Relaxed structures: CdSiPAs

In CdSiPAs, one Cd atom in 8 was replaced by Hg or Tl. All runs used one cell of 32 atoms, in which the atoms and the lattice relaxed.

CdSiPAs (Cc), relaxed in r2SCAN:
{"group": "Cc", "cell": {"a": 8.212, "b": 8.217, "c": 6.694, "beta": 127.03}, "sites": [["As", "4a", 0.345, 0.3559, 0.751], ["Cd", "4a", 0.4996, 0.3666, 0.5004], ["P", "4a", 0.3874, 0.1008, 0.2492], ["Si", "4a", 0.4866, 0.12, 0.9999]]}

CdSiPAs (Cc), relaxed in r2SCAN+rVV10:
{"group": "Cc", "cell": {"a": 8.187, "b": 8.192, "c": 6.669, "beta": 127.07}, "sites": [["As", "4a", 0.3453, 0.3562, 0.7511], ["Cd", "4a", 0.4996, 0.3666, 0.5004], ["P", "4a", 0.3871, 0.1011, 0.2491], ["Si", "4a", 0.4866, 0.1201, 0.9999]]}

Hg substituting for Cd in CdSiPAs (Cc), 1 in 8, relaxed in r2SCAN:
32
Lattice="-0.0002 8.2121 -0.0004 8.1288 -4.106 -5.3551 -8.2844 -4.1056 -5.3458" pbc="T T T"
P -0.243 -4.936 -9.358
As 0.118 -1.186 -9.369
Cd 1.935 -5.199 -8.026
Si -2.062 -5.094 -8.024
Cd -2.163 -1.106 -8.03
Si 2.047 -0.989 -8.026
P -2.253 -3.283 -6.68
P 5.953 -3.278 -6.685
As -6.003 -2.921 -6.687
As 2.204 -2.924 -6.692
P 1.846 0.827 -6.687
As -1.9 1.173 -6.699
Si 4.136 -3.121 -5.351
Hg -4.191 1.116 -5.358
Cd 4.031 1.095 -5.36
Si -4.071 -3.121 -5.349
Cd -8.28 -3.013 -5.346
Cd -0.073 -3.009 -5.35
Si -8.173 0.984 -5.343
Si 0.031 0.988 -5.348
As -3.92 -1.181 -4.014
As 4.294 -1.182 -4.024
P -0.167 -0.826 -4.009
As 0.195 2.925 -4.016
P -4.257 3.279 -4
P 3.943 3.276 -4.013
Cd 2.018 -1.089 -2.684
Si -1.983 -0.982 -2.675
Cd -2.078 3.008 -2.671
Si 2.129 3.121 -2.674
P 1.928 4.942 -1.339
As -1.817 5.291 -1.345

Hg substituting for Cd in CdSiPAs (Cc), 1 in 8, relaxed in PBEsol:
32
Lattice="-0.0001 8.1494 -0.0005 8.065 -4.0745 -5.3625 -8.2191 -4.0743 -5.3528" pbc="T T T"
P -0.228 -4.908 -9.369
As 0.105 -1.158 -9.385
Cd 1.917 -5.17 -8.036
Si -2.045 -5.057 -8.034
Cd -2.146 -1.11 -8.043
Si 2.034 -0.982 -8.036
P -2.221 -3.248 -6.686
P 5.92 -3.243 -6.692
As -5.969 -2.917 -6.699
As 2.174 -2.92 -6.703
P 1.846 0.83 -6.693
As -1.898 1.144 -6.712
Si -4.038 -3.096 -5.355
Si 4.104 -3.096 -5.358
Cd -0.073 -2.977 -5.358
Si -8.107 0.978 -5.35
Si 0.032 0.981 -5.355
Hg -4.157 1.117 -5.366
Cd 3.997 1.096 -5.367
As -3.904 -1.153 -4.022
As 4.246 -1.155 -4.031
P -0.153 -0.83 -4.013
As 0.181 2.921 -4.024
P -4.208 3.244 -4.003
P 3.926 3.241 -4.016
Cd 1.998 -1.089 -2.689
Si -1.968 -0.976 -2.678
Cd -2.063 2.977 -2.674
Si 2.114 3.097 -2.676
P 1.927 4.916 -1.34
As -1.816 5.234 -1.348
Cd 0.002 1.094 0

Hg substituting for Cd in CdSiPAs (Cc), 1 in 8, relaxed in HSE06:
32
Lattice="-0.0002 8.2034 -0.0006 8.125 -4.1015 -5.3639 -8.2826 -4.1012 -5.3577" pbc="T T T"
P -0.247 -4.93 -9.377
As 0.117 -1.186 -9.387
Cd 1.931 -5.191 -8.039
Si -2.064 -5.087 -8.041
Cd -2.164 -1.1 -8.046
Si 2.045 -0.987 -8.043
P -2.254 -3.278 -6.695
P 5.948 -3.274 -6.698
As -6.001 -2.915 -6.702
As 2.203 -2.917 -6.704
P 1.843 0.826 -6.7
As -1.904 1.176 -6.709
Si -4.071 -3.119 -5.362
Si 4.133 -3.119 -5.362
Cd -8.279 -3.011 -5.358
Cd -0.074 -3.009 -5.36
Si -8.169 0.982 -5.357
Si 0.029 0.986 -5.36
Hg -4.186 1.105 -5.363
Cd 4.028 1.092 -5.369
As -3.92 -1.183 -4.022
As 4.292 -1.183 -4.03
P -0.169 -0.825 -4.018
As 0.196 2.92 -4.023
P -4.257 3.273 -4.012
P 3.94 3.273 -4.021
Cd 2.015 -1.086 -2.687
Si -1.983 -0.98 -2.682
Cd -2.079 3.008 -2.677
Si 2.129 3.121 -2.679
P 1.931 4.937 -1.339
As -1.815 5.289 -1.347

Tl substituting for Cd in CdSiPAs (Cc), 1 in 8, relaxed in r2SCAN:
32
Lattice="-0.0021 8.2966 0.0022 8.187 -4.1518 -5.3151 -8.3511 -4.1476 -5.3195" pbc="T T T"
Cd -0.166 -7.2 -10.629
P -0.251 -4.988 -9.31
As 0.119 -1.205 -9.317
Si -2.079 -5.143 -7.99
Cd -2.195 -1.134 -8.002
Si 2.048 -0.974 -7.963
Cd 1.909 -5.249 -7.946
As -6.056 -2.939 -6.653
As 2.225 -2.938 -6.657
As -1.869 1.181 -6.715
P -2.269 -3.323 -6.647
P 5.992 -3.319 -6.646
P 1.859 0.839 -6.627
Si -4.103 -3.157 -5.335
Si 4.165 -3.154 -5.318
Cd -0.07 -3.045 -5.318
Si -8.245 0.992 -5.323
Si 0.026 0.986 -5.324
Cd 4.051 1.109 -5.325
Tl -4.22 1.09 -5.235
As 4.332 -1.197 -4.005
P -0.176 -0.84 -3.995
As 0.19 2.94 -4.013
P 3.958 3.313 -3.991
As -3.951 -1.302 -3.917
P -4.28 3.421 -3.912
Cd 2.036 -1.076 -2.682
Si 2.125 3.15 -2.675
Si -1.981 -1.008 -2.643
Cd -2.065 3.049 -2.637
P 1.868 4.993 -1.4
As -1.841 5.348 -1.314

Tl substituting for Cd in CdSiPAs (Cc), 1 in 8, relaxed in PBEsol:
32
Lattice="-0.0023 8.2329 -0.003 8.1161 -4.1167 -5.3267 -8.2801 -4.1121 -5.3335" pbc="T T T"
P -0.24 -4.957 -9.334
As 0.1 -1.169 -9.345
Cd 1.877 -5.206 -7.959
Si -2.067 -5.095 -8.012
Cd -2.182 -1.129 -8.027
Si 2.026 -0.961 -7.986
P -2.233 -3.278 -6.665
P 5.955 -3.277 -6.663
As -6.021 -2.929 -6.678
As 2.191 -2.924 -6.676
As -1.875 1.161 -6.736
P 1.853 0.853 -6.647
Si -4.069 -3.132 -5.359
Si 4.13 -3.126 -5.332
Cd -0.072 -3.012 -5.333
Cd 8.111 -3.017 -5.325
Si -8.169 0.989 -5.336
Si 0.025 0.981 -5.336
Cd 4.015 1.113 -5.344
Tl -4.18 1.077 -5.231
As 4.278 -1.164 -4.022
P -0.158 -0.845 -4.005
As 0.176 2.941 -4.027
P 3.94 3.279 -4.007
As -3.938 -1.29 -3.917
P -4.229 3.385 -3.929
Cd 2.017 -1.076 -2.689
Si 2.114 3.129 -2.684
Si -1.958 -0.999 -2.648
Cd -2.05 3.016 -2.65
P 1.883 4.971 -1.395
As -1.832 5.288 -1.327

Tl substituting for Cd in CdSiPAs (Cc), 1 in 8, relaxed in r2SCAN+rVV10:
32
Lattice="-0.0022 8.2745 0.0023 8.1645 -4.1408 -5.2875 -8.3265 -4.1365 -5.2894" pbc="T T T"
Cd -0.164 -7.181 -10.57
P -0.248 -4.977 -9.26
As 0.118 -1.2 -9.266
Cd -2.187 -1.132 -7.957
Cd 1.904 -5.235 -7.903
Si -2.073 -5.13 -7.946
Si 2.043 -0.973 -7.921
As -1.866 1.175 -6.678
P -2.259 -3.313 -6.61
P 5.978 -3.309 -6.611
As -6.04 -2.933 -6.616
As 2.218 -2.934 -6.623
P 1.856 0.838 -6.592
Si -4.091 -3.148 -5.307
Si 4.153 -3.146 -5.29
Cd -0.068 -3.037 -5.288
Si -8.221 0.991 -5.292
Si 0.026 0.983 -5.295
Cd 4.04 1.107 -5.297
Tl -4.207 1.088 -5.204
As 4.317 -1.191 -3.985
P -0.172 -0.84 -3.972
As 0.19 2.935 -3.992
P 3.95 3.302 -3.97
As -3.943 -1.296 -3.896
P -4.264 3.409 -3.89
Cd 2.032 -1.073 -2.667
Si 2.121 3.142 -2.661
Si -1.976 -1.005 -2.629
Cd -2.057 3.039 -2.623
P 1.867 4.982 -1.391
As -1.838 5.331 -1.308

Tl substituting for Cd in CdSiPAs (Cc), 1 in 8, relaxed in HSE06:
32
Lattice="-0.0006 8.289 0.0033 8.1811 -4.1472 -5.3262 -8.3503 -4.146 -5.3364" pbc="T T T"
Cd -0.17 -7.197 -10.656
P -0.253 -4.984 -9.335
As 0.118 -1.21 -9.34
Cd 1.907 -5.243 -7.966
Si -2.08 -5.138 -8.014
Cd -2.197 -1.128 -8.021
Si 2.045 -0.972 -7.985
P -2.272 -3.32 -6.667
P 5.987 -3.317 -6.661
As -6.054 -2.939 -6.672
As 2.223 -2.933 -6.674
As -1.878 1.185 -6.727
P 1.851 0.836 -6.645
Si -4.103 -3.155 -5.349
Si 4.161 -3.153 -5.332
Cd -0.073 -3.046 -5.332
Si -8.239 0.987 -5.34
Si 0.02 0.983 -5.34
Cd 4.046 1.107 -5.342
Tl -4.227 1.089 -5.241
As 4.33 -1.198 -4.015
P -0.178 -0.839 -4.006
As 0.19 2.933 -4.022
P 3.955 3.309 -4.001
As -3.948 -1.303 -3.927
P -4.28 3.42 -3.92
Cd 2.033 -1.078 -2.688
Si -1.981 -1.007 -2.652
Si 2.123 3.145 -2.683
Cd -2.065 3.049 -2.641
P 1.871 4.982 -1.402
As -1.835 5.347 -1.317
